Relaxed structures: TaVH

Biaxial strain was applied to TaVH in the (001) plane. Positive strain is tensile. Indices refer to the conventional cell of the ordered crystal (Cm). The atoms and the rest of the lattice relaxed, so that the only stress is the imposed one.

TaVH (Cm), +0.5% biaxial strain in the (001) plane, relaxed in PBEsol (GPAW):
{"group": "Cm", "cell": {"a": 4.625, "b": 3.238, "c": 4.446, "beta": 90.23}, "sites": [["H", "2a", 0.4168, 0.5, 0.1083], ["Ta", "2a", 0.2915, 0.5, 0.689], ["V", "2a", 0.2917, 0, 0.2027]]}

TaVH (Cm), +1% biaxial strain in the (001) plane, relaxed in PBEsol (GPAW):
{"group": "Cm", "cell": {"a": 4.648, "b": 3.254, "c": 4.41, "beta": 90.23}, "sites": [["H", "2a", 0.416, 0.5, 0.1126], ["Ta", "2a", 0.2923, 0.5, 0.6875], ["V", "2a", 0.2917, 0, 0.1999]]}

TaVH (Cm), +1.5% biaxial strain in the (001) plane, relaxed in PBEsol (GPAW):
{"group": "Cm", "cell": {"a": 4.671, "b": 3.27, "c": 4.375, "beta": 90.31}, "sites": [["H", "2a", 0.0847, 0, 0.8819], ["Ta", "2a", 0.2072, 0, 0.3144], ["V", "2a", 0.2081, 0.5, 0.8037]]}

TaVH (Cm), +1.5% biaxial strain in the (001) plane, other dimensions held, relaxed in PBEsol (GPAW):
{"group": "Cm", "cell": {"a": 4.671, "b": 3.27, "c": 4.481, "beta": 90.2}, "sites": [["H", "2a", 0.0832, 0, 0.8921], ["Ta", "2a", 0.2083, 0, 0.3108], ["V", "2a", 0.2086, 0.5, 0.7971]]}
